Tetragonal HfGa2Al from first principles

HfGa2Al was modelled from TaGa2Al (I4/mmm) by replacing Ta by Hf.

Our DFT code relaxed the cell in r2SCAN, with our DFT code's soft PAW datasets, plane waves to 500 eV, Gaussian smearing of 0.1 eV. A copy was also relaxed with the hybrid HSE06 (our DFT code).

Computing times, on virtual CPUs of a shared Intel Xeon server
Method | k-points | One run
r2SCAN (our DFT code) | 11×11×11 | 73 s on 1 CPU
TM (VASP) | 11×11×11 | not given
r2SCAN+SOC (our DFT code) | 11×11×11 | 77 s on 1 CPU
HSE06 (our DFT code) | 9×9×9 | 46 s on 4 CPUs
One run is the wall time to compute the 4-atom cell from scratch, at fixed geometry with those k-points, plus any analysis of its bands, orbitals and charges, which differs between methods.

The plasma energy is the unscreened one, from the bands' slopes on the Fermi surface, which was sampled on a fine grid of its own, and not on the k-mesh. It is not the plasmon's energy, which is shifted by transitions between bands. Among metals that have been measured, Drude fits to optical data mostly come within 10% of such values for simple and noble metals. They are up to about 40% lower for transition metals and their compounds, and lower still for strongly correlated ones. The mean over directions is a root mean square. Spin-orbit coupling can matter with Hf: in tests on metals with 5d elements, it lowered the plasma energy by 5% typically and 17% at most. The resistivity is only the part that phonons cause in a perfect, ordered crystal, by the Boltzmann equation with harmonic phonons and no thermal expansion. In tests, half of 74 compounds measured 1.1 to 2 times r2SCAN's value, or 1.2 to 2.1 times PBEsol's, in part from their defects. A quarter measured more, carbides often several times as much, and a few about a third less than was computed. Spin-orbit coupling is left out, and can matter with Hf: in tests with Ta, W, Re, Ir and Pt, leaving it out put the resistivity 4 to 36% low. The mean over directions is the inverse of the mean conductivity, and is near a polycrystal's value. HSE06 tends to make a metal's bands too wide and its moments too large, so a GGA is often nearer to measurement.

Tetragonal, I4/mmm (No. 139), with a = 3.895 Å, c = 8.811 Å
Al 2b (0, 0, 1/2)
Ga 4d (0, 1/2, 1/4)
Hf 2a (0, 0, 0)

Property | Method and value
Formation energy (eV/atom) | r2SCAN gives −0.376, HSE06 gives −0.401
Volume per atom (Å³) | r2SCAN gives 16.71, HSE06 gives 16.92
Resistivity from phonons at 300 K (mean over directions), in μΩ cm | r2SCAN gives 12.6
Drude plasma energy (mean over directions), in eV | r2SCAN gives 5.29

It has no band gap in r2SCAN, and the states at the Fermi level are mainly Hf d and Ga p. It has none in HSE06 either.

At 0 K, r2SCAN finds no imaginary vibration in a supercell of 256 atoms.